Monoclinic Mg4GdZn8 from first principles

The starting structure is that of ScZn12 (I4/mmm), with Sc replaced by Gd, and the Zn on one of its sites replaced by Mg.

Method
VASP relaxed the atoms and the lattice in PBE+U, with PBE PAW potentials (Mg, Zn, Gd), a 520 eV cutoff, Gaussian smearing of 0.1 eV, U = 6 eV on Gd f and 4×4×4 k-points along the computed cell's own vectors. The spins are collinear and spin–orbit coupling is left out, so no moment has an orbital part. An atom's moment is the part within a sphere round it, so the atoms' moments needn't add up to the cell's. In a test, a search of spin orders like the one below ended with antiparallel spins for three in four known antiferromagnets, and with parallel ones for seven in eight ferromagnets.

Computing times, on virtual CPUs of a shared server
Method | k-points | Work | Runs | Total CPU time
PBE+U (VASP) | 4×4×4 | 1 cell of 26 atoms, relaxed | 17 | 18 h
A total includes any relaxation, mostly from another method's geometry, and further runs for band edges, spin states, other properties or references, whose cells and meshes can differ.

A machine-learned potential finds that the relaxed structure, once disturbed, distorts and gains about 8 meV per atom or more. The relaxed crystal lies within 0.1 Å of the higher symmetry I4/mmm. In a test of crystals so near a higher symmetry, about one in twenty had stopped over 1 meV per atom short of its minimum. The PBE+U formation energy is against the pure elements, each relaxed by the same method, and has no fitted corrections. In a test on known compounds, such values lay typically 0.05 eV per atom from measured enthalpies, and over 0.18 in one case of ten. It doesn't show whether the crystal is stable against other compounds.

Structure
The crystal is monoclinic (C2/m). Its 26-atom cell in fractional coordinates:
a, b, c = 7.117, 7.117, 10.522 Å; α, β, γ = 73.64°, 72.73°, 98.31°
Mg 0.2289 0.1352 0.6359
Mg 0.229 0.479 0.75
Mg 0.771 0.021 0.75
Mg 0.7711 0.3648 0.8641
Mg 0.2289 0.6352 0.1359
Mg 0.229 0.979 0.25
Mg 0.771 0.521 0.25
Mg 0.7711 0.8648 0.3641
Zn 0.5 0.25 0.75
Zn 0 0.5 0
Zn 0 0.75 0.75
Zn 0.5 0 0
Zn 0.6483 0.6773 0.6745
Zn 0.6485 0.6485 0
Zn 0.3515 0.3515 0
Zn 0.3517 0.8227 0.8255
Zn 0.5 0.75 0.25
Zn 0 0 0.5
Zn 0 0.25 0.25
Zn 0.5 0.5 0.5
Zn 0.6483 0.1773 0.1745
Zn 0.6485 0.1485 0.5
Zn 0.3515 0.8515 0.5
Zn 0.3517 0.3227 0.3255
Gd 0 0 0
Gd 0 0.5 0.5

Spin moments in μB, in the same order of atoms:
PBE+U: 0.00 0.00 0.00 0.00 0.00 0.00 0.00 0.00 0.00 −0.01 0.00 −0.01 0.00 0.00 0.00 0.00 0.00 0.01 0.00 0.01 0.00 0.00 0.00 0.00 6.98 −6.98

Results
Net spin moment of the 26-atom cell: PBE+U gives 0.00 μB
Formation energy: PBE+U gives −0.129 eV/atom
Volume: PBE+U gives 18.19 Å³ per atom

In PBE+U the state given has antiparallel spins that cancel, and no gap or one of under 0.1 eV. Its spins started with sizes of 7 μB on Gd. The cell was doubled to hold this order. The crystal was first relaxed from a start with parallel spins, and two other patterns of signs were then tried at that geometry. The lower lay 10 meV per atom of Gd below the first state, so it was relaxed in its turn and is the one given. The first had parallel spins, with a net moment of 14.50 μB for this cell. So small a difference leaves the true order open. The relaxation kept the symmetry of the atoms and their starting spins. Any distortions of under 0.02 Å were then averaged out. The crystal started in the space group I4/mmm and ended in C2/m. That change may belong to this one state at 0 K, and need not be seen in a sample.